Relaxed structures: NbPO5

In NbPO5, one P atom in 4 was replaced by Si, V or Ge. All runs used one cell of 28 atoms, in which the atoms and the lattice relaxed.

Si substituting for P in NbPO5 (P4/nmm), 1 in 4, spin-polarized, relaxed in PBE (VASP):
{"group": "I-42m", "cell": {"a": 9.232, "c": 8.31}, "sites": [["Nb", "8i", 0.2487, 0.2487, 0.14], ["O", "8i", 0.0971, 0.0971, 0.6054], ["O", "8i", 0.1034, 0.1034, 0.1097], ["O", "8i", 0.2485, 0.2485, 0.8537], ["O", "16j", 0.0961, 0.4021, 0.6059], ["P", "2b", 0, 0, 0.5], ["P", "4c", 0, 0.5, 0], ["Si", "2a", 0, 0, 0]]}

V substituting for P in NbPO5 (P4/nmm), 1 in 4, relaxed in PBE (VASP):
{"group": "I-42m", "cell": {"a": 9.278, "c": 8.392}, "sites": [["Nb", "8i", 0.2455, 0.2455, 0.6421], ["O", "8i", 0.0958, 0.0958, 0.605], ["O", "8i", 0.1057, 0.1057, 0.1182], ["O", "8i", 0.2441, 0.2441, 0.8521], ["O", "16j", 0.0966, 0.4013, 0.604], ["P", "2b", 0, 0, 0.5], ["P", "4c", 0, 0.5, 0], ["V", "2a", 0, 0, 0]]}

Ge substituting for P in NbPO5 (P4/nmm), 1 in 4, spin-polarized, relaxed in PBE (VASP):
{"group": "I-42m", "cell": {"a": 9.296, "c": 8.31}, "sites": [["Ge", "2a", 0, 0, 0], ["Nb", "8i", 0.2489, 0.2489, 0.6421], ["O", "8i", 0.0966, 0.0966, 0.6044], ["O", "8i", 0.1076, 0.1076, 0.1222], ["O", "8i", 0.2435, 0.2435, 0.8559], ["O", "16j", 0.0952, 0.4016, 0.6055], ["P", "2b", 0, 0, 0.5], ["P", "4c", 0, 0.5, 0]]}
